Relaxed structures: NiCu3Ag2

In NiCu3Ag2, every Ni atom was replaced by Ir or Pt. Each began in the structure of NiCu3Ag2, and the atoms and the lattice relaxed within its symmetry.

NiCu3Ag2 (P-3m1), relaxed in r2SCAN+rVV10 (our DFT code):
{"group": "P-3m1", "cell": {"a": 2.678, "c": 12.708}, "sites": [["Ag", "2d", "1/3", "2/3", 0.6746], ["Cu", "1b", 0, 0, 0.5], ["Cu", "2d", "1/3", "2/3", 0.1502], ["Ni", "1a", 0, 0, 0]]}

IrCu3Ag2 (P-3m1), relaxed in PBEsol (our DFT code):
{"group": "P-3m1", "cell": {"a": 2.707, "c": 12.931}, "sites": [["Ag", "2d", "1/3", "2/3", 0.6696], ["Cu", "1b", 0, 0, 0.5], ["Cu", "2d", "1/3", "2/3", 0.1609], ["Ir", "1a", 0, 0, 0]]}

IrCu3Ag2 (P-3m1), relaxed in LDA (GPAW):
{"group": "P-3m1", "cell": {"a": 2.681, "c": 12.786}, "sites": [["Ag", "2d", "1/3", "2/3", 0.6692], ["Cu", "1b", 0, 0, 0.5], ["Cu", "2d", "1/3", "2/3", 0.1617], ["Ir", "1a", 0, 0, 0]]}

IrCu3Ag2 (P-3m1), relaxed in r2SCAN+rVV10 (our DFT code):
{"group": "P-3m1", "cell": {"a": 2.713, "c": 12.952}, "sites": [["Ag", "2d", "1/3", "2/3", 0.6699], ["Cu", "1b", 0, 0, 0.5], ["Cu", "2d", "1/3", "2/3", 0.1606], ["Ir", "1a", 0, 0, 0]]}

IrCu3Ag2 (P-3m1), relaxed in OFR2 (VASP):
{"group": "P-3m1", "cell": {"a": 2.713, "c": 12.936}, "sites": [["Ag", "2d", "1/3", "2/3", 0.6697], ["Cu", "1b", 0, 0, 0.5], ["Cu", "2d", "1/3", "2/3", 0.161], ["Ir", "1a", 0, 0, 0]]}

IrCu3Ag2 (P-3m1), relaxed in HSE06 (our DFT code):
{"group": "P-3m1", "cell": {"a": 2.727, "c": 13.279}, "sites": [["Ag", "2d", "1/3", "2/3", 0.6715], ["Cu", "1b", 0, 0, 0.5], ["Cu", "2d", "1/3", "2/3", 0.1585], ["Ir", "1a", 0, 0, 0]]}

PtCu3Ag2 (P-3m1), relaxed in PBEsol (our DFT code):
{"group": "P-3m1", "cell": {"a": 2.73, "c": 12.905}, "sites": [["Ag", "2d", "1/3", "2/3", 0.6687], ["Cu", "1b", 0, 0, 0.5], ["Cu", "2d", "1/3", "2/3", 0.163], ["Pt", "1a", 0, 0, 0]]}

PtCu3Ag2 (P-3m1), relaxed in LDA (GPAW):
{"group": "P-3m1", "cell": {"a": 2.704, "c": 12.749}, "sites": [["Ag", "2d", "1/3", "2/3", 0.6684], ["Cu", "1b", 0, 0, 0.5], ["Cu", "2d", "1/3", "2/3", 0.1637], ["Pt", "1a", 0, 0, 0]]}

PtCu3Ag2 (P-3m1), relaxed in r2SCAN+rVV10 (our DFT code):
{"group": "P-3m1", "cell": {"a": 2.736, "c": 12.928}, "sites": [["Ag", "2d", "1/3", "2/3", 0.6689], ["Cu", "1b", 0, 0, 0.5], ["Cu", "2d", "1/3", "2/3", 0.1627], ["Pt", "1a", 0, 0, 0]]}

PtCu3Ag2 (P-3m1), relaxed in OFR2 (VASP):
{"group": "P-3m1", "cell": {"a": 2.735, "c": 12.919}, "sites": [["Ag", "2d", "1/3", "2/3", 0.6688], ["Cu", "1b", 0, 0, 0.5], ["Cu", "2d", "1/3", "2/3", 0.1629], ["Pt", "1a", 0, 0, 0]]}

PtCu3Ag2 (P-3m1), relaxed in HSE06 (our DFT code):
{"group": "P-3m1", "cell": {"a": 2.761, "c": 13.224}, "sites": [["Ag", "2d", "1/3", "2/3", 0.6708], ["Cu", "1b", 0, 0, 0.5], ["Cu", "2d", "1/3", "2/3", 0.1606], ["Pt", "1a", 0, 0, 0]]}

PtCu3Ag2 (P-3m1), held on the lattice of NiCu3Ag2, relaxed in r2SCAN (our DFT code):
{"group": "P-3m1", "cell": {"a": 2.691, "c": 12.771}, "sites": [["Ag", "2d", "1/3", "2/3", 0.6683], ["Cu", "1b", 0, 0, 0.5], ["Cu", "2d", "1/3", "2/3", 0.1639], ["Pt", "1a", 0, 0, 0]]}

PtCu3Ag2 (P-3m1), held on the lattice of NiCu3Ag2, relaxed in PBEsol (our DFT code):
{"group": "P-3m1", "cell": {"a": 2.674, "c": 12.688}, "sites": [["Ag", "2d", "1/3", "2/3", 0.668], ["Cu", "1b", 0, 0, 0.5], ["Cu", "2d", "1/3", "2/3", 0.1643], ["Pt", "1a", 0, 0, 0]]}

PtCu3Ag2 (P-3m1), held on the lattice of NiCu3Ag2, relaxed in LDA (GPAW):
{"group": "P-3m1", "cell": {"a": 2.644, "c": 12.543}, "sites": [["Ag", "2d", "1/3", "2/3", 0.6677], ["Cu", "1b", 0, 0, 0.5], ["Cu", "2d", "1/3", "2/3", 0.165], ["Pt", "1a", 0, 0, 0]]}

PtCu3Ag2 (P-3m1), held on the lattice of NiCu3Ag2, relaxed in r2SCAN+rVV10 (our DFT code):
{"group": "P-3m1", "cell": {"a": 2.678, "c": 12.708}, "sites": [["Ag", "2d", "1/3", "2/3", 0.6681], ["Cu", "1b", 0, 0, 0.5], ["Cu", "2d", "1/3", "2/3", 0.1641], ["Pt", "1a", 0, 0, 0]]}

PtCu3Ag2 (P-3m1), held on the lattice of NiCu3Ag2, relaxed in OFR2 (VASP):
{"group": "P-3m1", "cell": {"a": 2.674, "c": 12.706}, "sites": [["Ag", "2d", "1/3", "2/3", 0.668], ["Cu", "1b", 0, 0, 0.5], ["Cu", "2d", "1/3", "2/3", 0.1644], ["Pt", "1a", 0, 0, 0]]}

PtCu3Ag2 (P-3m1), held on the lattice of NiCu3Ag2, relaxed in HSE06 (our DFT code):
{"group": "P-3m1", "cell": {"a": 2.718, "c": 12.936}, "sites": [["Ag", "2d", "1/3", "2/3", 0.6696], ["Cu", "1b", 0, 0, 0.5], ["Cu", "2d", "1/3", "2/3", 0.1624], ["Pt", "1a", 0, 0, 0]]}
